Relaxed structures: HfNiSi

In HfNiSi at 16 GPa, every Ni atom was replaced by Co, Ru or Pt. Each began in the structure of HfNiSi, and the atoms and the lattice relaxed at 16 GPa within its symmetry.

HfCoSi (F-43m), at 16 GPa, spin-polarized, relaxed in PBE (Quantum ESPRESSO):
{"group": "F-43m", "cell": {"a": 5.621}, "sites": [["Co", "4a", 0, 0, 0], ["Hf", "4d", 0.25, 0.25, 0.75], ["Si", "4c", 0.25, 0.25, 0.25]]}

HfRuSi (F-43m), at 16 GPa, relaxed in PBE (Quantum ESPRESSO):
{"group": "F-43m", "cell": {"a": 5.865}, "sites": [["Hf", "4d", 0.25, 0.25, 0.75], ["Ru", "4a", 0, 0, 0], ["Si", "4c", 0.25, 0.25, 0.25]]}

HfPtSi (F-43m), at 16 GPa, relaxed in PBE (Quantum ESPRESSO):
{"group": "F-43m", "cell": {"a": 5.935}, "sites": [["Hf", "4d", 0.25, 0.25, 0.75], ["Pt", "4a", 0, 0, 0], ["Si", "4c", 0.25, 0.25, 0.25]]}
